Relaxed structures: Cr3Ga

In Cr3Ga, every Ga atom was replaced by Ge or Pb. Each began in the structure of Cr3Ga, and the atoms and the lattice relaxed within its symmetry.

Cr3Pb (Pm-3n), held on the lattice of Cr3Ga, spin-polarized, relaxed in PBEsol:
{"group": "Pm-3n", "cell": {"a": 4.535}, "sites": [["Cr", "6c", 0, 0.5, 0.25], ["Pb", "2a", 0, 0, 0]]}
